Relaxed structures: Mg5HfAg4

One point defect at a time was put into Mg5HfAg4: Mg vacancy (site 2 of 3); Ag vacancy (12-fold site); Hf vacancy. The perfect cell has 40 atoms. Its lattice was held, and the atoms relaxed.

Mg5HfAg4 (P4/mmm), relaxed in r2SCAN:
{"group": "P4/mmm", "cell": {"a": 3.176, "c": 18.583}, "sites": [["Ag", "2h", 0.5, 0.5, 0.0945], ["Ag", "2h", 0.5, 0.5, 0.2858], ["Hf", "1d", 0.5, 0.5, 0.5], ["Mg", "1a", 0, 0, 0], ["Mg", "2g", 0, 0, 0.1902], ["Mg", "2g", 0, 0, 0.381]]}

Mg5HfAg4 (P4/mmm), relaxed in PBEsol:
{"group": "P4/mmm", "cell": {"a": 3.152, "c": 18.5}, "sites": [["Ag", "2h", 0.5, 0.5, 0.0945], ["Ag", "2h", 0.5, 0.5, 0.286], ["Hf", "1d", 0.5, 0.5, 0.5], ["Mg", "1a", 0, 0, 0], ["Mg", "2g", 0, 0, 0.1904], ["Mg", "2g", 0, 0, 0.3814]]}

A neutral Mg vacancy (site 2 of 3) in Mg5HfAg4 (P4/mmm), 40-atom cell, relaxed in r2SCAN:
{"group": "I4mm", "cell": {"a": 6.351, "c": 37.165}, "sites": [["Ag", "8c", 0.2363, 0.2363, 0.0496], ["Ag", "8c", 0.2412, 0.2412, 0.1407], ["Ag", "8c", 0.2431, 0.2431, 0.4536], ["Ag", "8c", 0.2474, 0.2474, 0.8571], ["Hf", "8c", 0.2496, 0.2496, 0.749], ["Mg", "2a", 0, 0, 0.1904], ["Mg", "2a", 0, 0, 0.3093], ["Mg", "2a", 0, 0, 0.4038], ["Mg", "2a", 0, 0, 0.5049], ["Mg", "2a", 0, 0, 0.5944], ["Mg", "2a", 0, 0, 0.6879], ["Mg", "2a", 0, 0, 0.8087], ["Mg", "2a", 0, 0, 0.9067], ["Mg", "2a", 0, 0, 0.9982], ["Mg", "4b", 0, 0.5, 0.0015], ["Mg", "4b", 0, 0.5, 0.0951], ["Mg", "4b", 0, 0.5, 0.189], ["Mg", "4b", 0, 0.5, 0.309], ["Mg", "4b", 0, 0.5, 0.4054]]}

A neutral Mg vacancy (site 2 of 3) in Mg5HfAg4 (P4/mmm), 40-atom cell, relaxed in PBEsol:
{"group": "I4mm", "cell": {"a": 6.304, "c": 36.999}, "sites": [["Ag", "8c", 0.2359, 0.2359, 0.0497], ["Ag", "8c", 0.2404, 0.2404, 0.1405], ["Ag", "8c", 0.2431, 0.2431, 0.4538], ["Ag", "8c", 0.2475, 0.2475, 0.8571], ["Hf", "8c", 0.2495, 0.2495, 0.7489], ["Mg", "2a", 0, 0, 0.1903], ["Mg", "2a", 0, 0, 0.3092], ["Mg", "2a", 0, 0, 0.4038], ["Mg", "2a", 0, 0, 0.5051], ["Mg", "2a", 0, 0, 0.5945], ["Mg", "2a", 0, 0, 0.6877], ["Mg", "2a", 0, 0, 0.8086], ["Mg", "2a", 0, 0, 0.9068], ["Mg", "2a", 0, 0, 0.9985], ["Mg", "4b", 0, 0.5, 0.0017], ["Mg", "4b", 0, 0.5, 0.0951], ["Mg", "4b", 0, 0.5, 0.189], ["Mg", "4b", 0, 0.5, 0.3088], ["Mg", "4b", 0, 0.5, 0.4055]]}

A neutral Ag vacancy (12-fold site) in Mg5HfAg4 (P4/mmm), 40-atom cell, relaxed in r2SCAN:
{"group": "I4mm", "cell": {"a": 6.351, "c": 37.165}, "sites": [["Ag", "2a", 0, 0, 0.1066], ["Ag", "2a", 0, 0, 0.2036], ["Ag", "2a", 0, 0, 0.298], ["Ag", "2a", 0, 0, 0.6067], ["Ag", "2a", 0, 0, 0.7025], ["Ag", "2a", 0, 0, 0.798], ["Ag", "2a", 0, 0, 0.8929], ["Ag", "4b", 0, 0.5, 0.1068], ["Ag", "4b", 0, 0.5, 0.203], ["Ag", "4b", 0, 0.5, 0.2983], ["Ag", "4b", 0, 0.5, 0.3931], ["Hf", "2a", 0, 0, 0.5005], ["Hf", "2a", 0, 0, 0.9995], ["Hf", "4b", 0, 0.5, 0.4982], ["Mg", "8c", 0.2472, 0.2472, 0.4394], ["Mg", "8c", 0.2481, 0.2481, 0.3462], ["Mg", "8c", 0.2492, 0.2492, 0.1548], ["Mg", "8c", 0.2494, 0.2494, 0.0589], ["Mg", "8c", 0.2494, 0.2494, 0.7506]]}

A neutral Ag vacancy (12-fold site) in Mg5HfAg4 (P4/mmm), 40-atom cell, relaxed in PBEsol:
{"group": "I4mm", "cell": {"a": 6.304, "c": 36.999}, "sites": [["Ag", "2a", 0, 0, 0.1066], ["Ag", "2a", 0, 0, 0.2036], ["Ag", "2a", 0, 0, 0.2978], ["Ag", "2a", 0, 0, 0.6066], ["Ag", "2a", 0, 0, 0.7025], ["Ag", "2a", 0, 0, 0.7983], ["Ag", "2a", 0, 0, 0.893], ["Ag", "4b", 0, 0.5, 0.1067], ["Ag", "4b", 0, 0.5, 0.203], ["Ag", "4b", 0, 0.5, 0.2984], ["Ag", "4b", 0, 0.5, 0.3932], ["Hf", "2a", 0, 0, 0.5006], ["Hf", "2a", 0, 0, 0.9993], ["Hf", "4b", 0, 0.5, 0.4981], ["Mg", "8c", 0.2463, 0.2463, 0.4394], ["Mg", "8c", 0.2473, 0.2473, 0.3464], ["Mg", "8c", 0.2492, 0.2492, 0.7506], ["Mg", "8c", 0.2492, 0.2492, 0.0587], ["Mg", "8c", 0.2493, 0.2493, 0.1548]]}

A neutral Hf vacancy in Mg5HfAg4 (P4/mmm), 40-atom cell, relaxed in r2SCAN:
{"group": "I4/mmm", "cell": {"a": 6.351, "c": 37.165}, "sites": [["Ag", "4e", 0, 0, 0.1075], ["Ag", "4e", 0, 0, 0.2033], ["Ag", "4e", 0, 0, 0.2974], ["Ag", "4e", 0, 0, 0.3919], ["Ag", "8g", 0, 0.5, 0.1061], ["Ag", "8g", 0, 0.5, 0.2024], ["Hf", "2a", 0, 0, 0], ["Hf", "4c", 0, 0.5, 0], ["Mg", "8f", 0.25, 0.25, 0.25], ["Mg", "16m", 0.2496, 0.2496, 0.4406], ["Mg", "16m", 0.2498, 0.2498, 0.1547]]}

A neutral Hf vacancy in Mg5HfAg4 (P4/mmm), 40-atom cell, relaxed in PBEsol:
{"group": "I4/mmm", "cell": {"a": 6.304, "c": 36.999}, "sites": [["Ag", "4e", 0, 0, 0.1069], ["Ag", "4e", 0, 0, 0.2032], ["Ag", "4e", 0, 0, 0.2976], ["Ag", "4e", 0, 0, 0.3919], ["Ag", "8g", 0, 0.5, 0.1058], ["Ag", "8g", 0, 0.5, 0.2023], ["Hf", "2a", 0, 0, 0], ["Hf", "4c", 0, 0.5, 0], ["Mg", "8f", 0.25, 0.25, 0.25], ["Mg", "16m", 0.2485, 0.2485, 0.4411], ["Mg", "16m", 0.2495, 0.2495, 0.1545]]}
